Computed properties of CaYAg2Sn2 (P-3m1)

This crystal was modelled from CaYCu2Sn2 (P-3m1) by replacing Cu by Ag.

Method
The DFT code relaxed the cell in r2SCAN, with the DFT code's soft PAW datasets, plane waves to 500 eV, Gaussian smearing of 0.1 eV. A copy was also relaxed with the hybrid HSE06, PBEsol and the machine-learned potential PET-MAD-S 1.6.

Computing times, on virtual CPUs of a shared AMD EPYC server
Method | k-points | One run
r2SCAN | 10×10×6 | 66 s on 1 CPU
PBEsol | 10×10×6 | 35 s on 1 CPU
r2SCAN+D3(BJ) | 10×10×6 | 62 s on 2 CPUs
HSE06 | 8×8×5 | 47 s on 6 CPUs
PET-MAD-S 1.6 | n/a | under 1 s on 1 CPU
One run is the wall time to compute the 6-atom cell from scratch, at fixed geometry with those k-points, plus any analysis of its bands, orbitals and charges, which differs between methods.

A machine-learned potential finds that this structure, once disturbed, distorts and gains at least 21 meV per atom. HSE06 tends to make a metal's bands too wide and its moments too large, so a GGA is often nearer to measurement. The density of states is a broadened average over interpolated bands, and can be 20% or more from the value at the Fermi level itself.

Structure
data_CaYAg2Sn2
_symmetry_space_group_name_H-M 'P-3m1'
_symmetry_Int_Tables_number 164
_cell_length_a 4.756
_cell_length_b 4.756
_cell_length_c 7.527
_cell_angle_alpha 90
_cell_angle_beta 90
_cell_angle_gamma 120
loop_
_atom_site_label
_atom_site_fract_x
_atom_site_fract_y
_atom_site_fract_z
Ca1 0 0 0
Ag1 0.3333 0.6667 0.2743
Y1 0 0 0.5
Sn1 0.6667 0.3333 0.269

Properties
Property | r2SCAN | HSE06 | PBEsol | PET-MAD-S 1.6
Formation energy (eV/atom) | −0.579 | −0.580 | −0.587 | −0.581
Volume per atom (Å³) | 24.57 | 24.75 | 23.60 | 24.32
Bulk modulus (GPa) | n/a | n/a | 56 | 53
Density of states at E_F (states/eV per atom) | 0.42 | 0.36 | 0.43 | n/a
Shear modulus (GPa) | n/a | n/a | 34 | 34
Debye temperature from elasticity (K) | n/a | n/a | 256 | 257

It has no band gap in r2SCAN, and the states at the Fermi level are mainly Sn p and Y d. It has none in HSE06 either.

Stability
At 0 K, PBEsol finds it unstable, with imaginary vibration at the zone centre (down to 56i cm⁻¹).